Relaxed structures: SrPd2As2

In SrPd2As2, one Sr atom in 5 was replaced by Y, Ba or La. All runs used one cell of 25 atoms, in which the atoms and the lattice relaxed.

SrPd2As2 (I4/mmm), relaxed in PBE (CP2K):
{"group": "I4/mmm", "cell": {"a": 4.449, "c": 10.437}, "sites": [["As", "4e", 0, 0, 0.3757], ["Pd", "4d", 0, 0.5, 0.25], ["Sr", "2a", 0, 0, 0]]}

Y substituting for Sr in SrPd2As2 (I4/mmm), 1 in 5, relaxed in r2SCAN (VASP):
{"group": "I4/m", "cell": {"a": 9.762, "c": 10.301}, "sites": [["As", "4e", 0, 0, 0.3774], ["As", "16i", 0.1013, 0.7008, 0.1217], ["Pd", "4d", 0, 0.5, 0.25], ["Pd", "16i", 0.0975, 0.1969, 0.2435], ["Sr", "8h", 0.0988, 0.7006, 0.5], ["Y", "2a", 0, 0, 0]]}

Y substituting for Sr in SrPd2As2 (I4/mmm), 1 in 5, relaxed in PBEsol (Quantum ESPRESSO):
{"group": "I4/m", "cell": {"a": 9.69, "c": 10.219}, "sites": [["As", "4e", 0, 0, 0.377], ["As", "16i", 0.1016, 0.7003, 0.1223], ["Pd", "4d", 0, 0.5, 0.25], ["Pd", "16i", 0.0978, 0.1976, 0.2444], ["Sr", "8h", 0.0991, 0.7006, 0.5], ["Y", "2a", 0, 0, 0]]}

Ba substituting for Sr in SrPd2As2 (I4/mmm), 1 in 5, relaxed in r2SCAN (VASP):
{"group": "I4/m", "cell": {"a": 9.876, "c": 10.35}, "sites": [["As", "4e", 0, 0, 0.3762], ["As", "16i", 0.0996, 0.699, 0.1247], ["Ba", "2a", 0, 0, 0], ["Pd", "4d", 0, 0.5, 0.25], ["Pd", "16i", 0.1008, 0.2013, 0.2533], ["Sr", "8h", 0.1005, 0.6999, 0.5]]}

Ba substituting for Sr in SrPd2As2 (I4/mmm), 1 in 5, relaxed in PBEsol (Quantum ESPRESSO):
{"group": "I4/m", "cell": {"a": 9.802, "c": 10.263}, "sites": [["As", "4e", 0, 0, 0.3757], ["As", "16i", 0.0992, 0.6996, 0.1251], ["Ba", "2a", 0, 0, 0], ["Pd", "4d", 0, 0.5, 0.25], ["Pd", "16i", 0.101, 0.2013, 0.2533], ["Sr", "8h", 0.1004, 0.6998, 0.5]]}

Ba substituting for Sr in SrPd2As2 (I4/mmm), 1 in 5, relaxed in PBE (CP2K):
{"group": "I4/m", "cell": {"a": 10.006, "c": 10.465}, "sites": [["As", "4e", 0, 0, 0.375], ["As", "16i", 0.0991, 0.6995, 0.1257], ["Ba", "2a", 0, 0, 0], ["Pd", "4d", 0, 0.5, 0.25], ["Pd", "16i", 0.1013, 0.2014, 0.2536], ["Sr", "8h", 0.1003, 0.6998, 0.5]]}

La substituting for Sr in SrPd2As2 (I4/mmm), 1 in 5, relaxed in r2SCAN (VASP):
{"group": "I4/m", "cell": {"a": 9.799, "c": 10.339}, "sites": [["As", "4e", 0, 0, 0.3767], ["As", "16i", 0.1001, 0.7014, 0.1224], ["La", "2a", 0, 0, 0], ["Pd", "4d", 0, 0.5, 0.25], ["Pd", "16i", 0.099, 0.1998, 0.2486], ["Sr", "8h", 0.0992, 0.7004, 0.5]]}

La substituting for Sr in SrPd2As2 (I4/mmm), 1 in 5, relaxed in PBEsol (Quantum ESPRESSO):
{"group": "I4/m", "cell": {"a": 9.722, "c": 10.259}, "sites": [["As", "4e", 0, 0, 0.3764], ["As", "16i", 0.1001, 0.7013, 0.1228], ["La", "2a", 0, 0, 0], ["Pd", "4d", 0, 0.5, 0.25], ["Pd", "16i", 0.0992, 0.1998, 0.2491], ["Sr", "8h", 0.0995, 0.7002, 0.5]]}
